Relaxed structures: Ge3SiO8

In Ge3SiO8, one Ge atom in 12 (site 3 of 3) was replaced by Ga or Sb. All runs used one cell of 48 atoms, in which the atoms and the lattice relaxed.

Ga substituting for Ge (site 3 of 3) in Ge3SiO8 (Pmmm), 1 in 12, relaxed in r2SCAN (VASP):
{"group": "Fmmm", "cell": {"a": 11.324, "b": 12.341, "c": 12.378}, "sites": [["Ga", "4a", 0, 0, 0], ["Ge", "4b", 0, 0, 0.5], ["Ge", "8g", 0.2493, 0, 0], ["Ge", "16n", 0.1255, 0, 0.2488], ["Ge", "16o", 0.1245, 0.2498, 0.5], ["O", "8h", 0, 0.1508, 0.5], ["O", "8h", 0, 0.1564, 0], ["O", "16k", 0.25, 0.1026, 0.25], ["O", "16m", 0, 0.1017, 0.2496], ["O", "16n", 0.1248, 0, 0.4017], ["O", "16n", 0.1295, 0, 0.1001], ["O", "16o", 0.2496, 0.1532, 0.5], ["O", "32p", 0.125, 0.2494, 0.3421], ["Si", "8c", 0, 0.25, 0.25], ["Si", "8f", 0.25, 0.25, 0.25]]}

Ga substituting for Ge (site 3 of 3) in Ge3SiO8 (Pmmm), 1 in 12, relaxed in PBEsol (VASP):
{"group": "Fmmm", "cell": {"a": 11.359, "b": 12.369, "c": 12.407}, "sites": [["Ga", "4a", 0, 0, 0], ["Ge", "4b", 0, 0, 0.5], ["Ge", "8g", 0.2493, 0, 0], ["Ge", "16n", 0.1255, 0, 0.2486], ["Ge", "16o", 0.1245, 0.2498, 0.5], ["O", "8h", 0, 0.1509, 0.5], ["O", "8h", 0, 0.1564, 0], ["O", "16k", 0.25, 0.1024, 0.25], ["O", "16m", 0, 0.1016, 0.2496], ["O", "16n", 0.1249, 0, 0.4018], ["O", "16n", 0.1293, 0, 0.0997], ["O", "16o", 0.2497, 0.1533, 0.5], ["O", "32p", 0.125, 0.2494, 0.342], ["Si", "8c", 0, 0.25, 0.25], ["Si", "8f", 0.25, 0.25, 0.25]]}

Sb substituting for Ge (site 3 of 3) in Ge3SiO8 (Pmmm), 1 in 12, relaxed in r2SCAN (VASP) (doubtful):
{"group": "Fmmm", "cell": {"a": 11.45, "b": 12.405, "c": 12.49}, "sites": [["Ge", "4b", 0, 0, 0.5], ["Ge", "8g", 0.2456, 0, 0.5], ["Ge", "16n", 0.1258, 0, 0.2526], ["Ge", "16o", 0.1262, 0.2458, 0.5], ["O", "8h", 0, 0.1503, 0.5], ["O", "8h", 0, 0.1591, 0], ["O", "16k", 0.25, 0.1019, 0.25], ["O", "16m", 0, 0.1008, 0.2481], ["O", "16n", 0.1237, 0, 0.4025], ["O", "16n", 0.1326, 0, 0.1008], ["O", "16o", 0.2487, 0.1524, 0], ["O", "32p", 0.1248, 0.249, 0.3421], ["Sb", "4a", 0, 0, 0], ["Si", "8c", 0, 0.25, 0.25], ["Si", "8f", 0.25, 0.25, 0.25]]}

Sb substituting for Ge (site 3 of 3) in Ge3SiO8 (Pmmm), 1 in 12, relaxed in PBEsol (VASP):
{"group": "Fmmm", "cell": {"a": 11.488, "b": 12.436, "c": 12.526}, "sites": [["Ge", "4b", 0, 0, 0.5], ["Ge", "8g", 0.2456, 0, 0.5], ["Ge", "16n", 0.1258, 0, 0.2528], ["Ge", "16o", 0.1262, 0.2457, 0.5], ["O", "8h", 0, 0.1503, 0.5], ["O", "8h", 0, 0.1594, 0], ["O", "16k", 0.25, 0.1018, 0.25], ["O", "16m", 0, 0.1006, 0.248], ["O", "16n", 0.1237, 0, 0.4027], ["O", "16n", 0.1328, 0, 0.1008], ["O", "16o", 0.2486, 0.1526, 0], ["O", "32p", 0.1248, 0.249, 0.342], ["Sb", "4a", 0, 0, 0], ["Si", "8c", 0, 0.25, 0.25], ["Si", "8f", 0.25, 0.25, 0.25]]}
